Computed properties of RuZn2Al6 (P-62m)

This crystal was built from RuGa2Al6 (P-62m) by replacing Ga by Zn.

How was it computed?
Structure relaxed by r2SCAN in our DFT code. Relaxed separately: PBEsol (our DFT code) and the machine-learned potential PET-OMat-S.

Computing times, on virtual CPUs of a shared AMD EPYC server
Method | k-points | One run
r2SCAN (our DFT code) | 6×6×11 | 51 s on 1 CPU
r2SCAN (VASP) | 6×6×11 | not given
PBEsol (our DFT code) | 6×6×11 | 32 s on 1 CPU
r2SCAN+SOC (our DFT code) | 6×6×11 | 1.8 min on 1 CPU
TM (VASP) | 6×6×11 | not given
HSE06 (our DFT code) | 6×6×10 | 64 s on 6 CPUs
HSEsol (our DFT code) | 6×6×10 | 68 s on 6 CPUs
PET-OMat-S | n/a | under 1 s on 1 CPU
One run is the wall time to compute the 9-atom cell from scratch, at fixed geometry with those k-points, plus any analysis of its bands, orbitals and charges, which differs between methods.

The density of states is a broadened average over interpolated bands, and can be 20% or more from the value at the Fermi level itself.

Where are the atoms?
The crystal is hexagonal (P-62m). Its primitive cell in extended XYZ format, in Å:
9
Lattice="7.1661 0 0 -3.5831 6.206 0 0 0 3.0647" pbc="T T T"
Al -2.267 3.927 0
Al 4.534 0 0
Al 1.316 2.279 0
Al -1.01 1.749 1.532
Al 2.019 0 1.532
Al 2.574 4.457 1.532
Zn 3.583 2.069 1.532
Zn 0 4.137 1.532
Ru 0 0 0

What does the calculation predict?
Property | r2SCAN | PBEsol | PET-OMat-S
Formation energy (eV/atom) | −0.197 | −0.190 | −0.213
Volume per atom (Å³) | 15.14 | 15.19 | 15.62
Bulk modulus (GPa) | n/a | n/a | 94
Density of states at E_F (states/eV per atom) | 0.36 | 0.38 | n/a
Highest phonon at Γ (cm⁻¹) | n/a | 338 | 342

It has no band gap in r2SCAN. It has none in HSE06 or HSEsol either.

What is known of its stability?
At 0 K, PBEsol finds an imaginary vibration in a supercell of 144 atoms, which may only come from too few k-points.